La2Au6Al (P-3m1)

The starting structure is a calculated one from the Alexandria database (agm005730593).

Method
r2SCAN: meta-GGA DFT (our DFT code), gave the structure
PBEsol: plane-wave DFT (our DFT code), relaxed for itself
SevenNet-l3i5: machine-learned potential, relaxed for itself
HSE12: hybrid DFT (our DFT code), at the r2SCAN geometry

Computing times, on virtual CPUs of a shared AMD EPYC server
Method | k-points | One run
r2SCAN (our DFT code) | 6×6×6 | 51 s on 1 CPU
r2SCAN (VASP) | 6×6×6 | not given
PBEsol (our DFT code) | 6×6×6 | 34 s on 1 CPU
r2SCAN+SOC (our DFT code) | 6×6×6 | 92 s on 2 CPUs
HSE06 (our DFT code) | 6×6×6 | 1.7 min on 8 CPUs
HSE12 (our DFT code) | 6×6×6 | 1.7 min on 8 CPUs
SevenNet-l3i5 | n/a | under 1 s on 1 CPU
One run is the wall time to compute the 9-atom cell from scratch, at fixed geometry with those k-points, plus any analysis of its bands, orbitals and charges, which differs between methods.

HSE12 tends to make a metal's bands too wide and its moments too large, so a GGA is often nearer to measurement. HSE12 is a refit of the screened hybrid HSE06, with more exact exchange. The density of states is a broadened average over interpolated bands, and can be 20% or more from the value at the Fermi level itself.

Structure
data_La2Au6Al
_symmetry_space_group_name_H-M 'P-3m1'
_symmetry_Int_Tables_number 164
_cell_length_a 6.361
_cell_length_b 6.361
_cell_length_c 5.568
_cell_angle_alpha 90
_cell_angle_beta 90
_cell_angle_gamma 120
loop_
_atom_site_label
_atom_site_fract_x
_atom_site_fract_y
_atom_site_fract_z
Al1 0 0 0
La1 0.3333 0.6667 0.1721
Au1 0.3573 0.1787 0.3078

Properties
Property | r2SCAN | PBEsol | SevenNet-l3i5 | HSE12
Formation energy (eV/atom) | −0.742 | −0.669 | −0.721 | n/a
Volume per atom (Å³) | 21.68 | 20.94 | 21.94 | n/a
Bulk modulus (GPa) | n/a | 107 | 92 | n/a
Density of states at E_F (states/eV per atom) | 0.41 | 0.45 | n/a | 0.34
Shear modulus (GPa) | n/a | 25 | 20 | n/a
Debye temperature from elasticity (K) | n/a | 168 | 150 | n/a
Highest phonon at Γ (cm⁻¹) | n/a | 285 | 260 | n/a

It has no band gap in r2SCAN. It has none in HSE06 or HSE12 either.

Stability
At 0 K, PBEsol finds no imaginary vibration at the zone centre.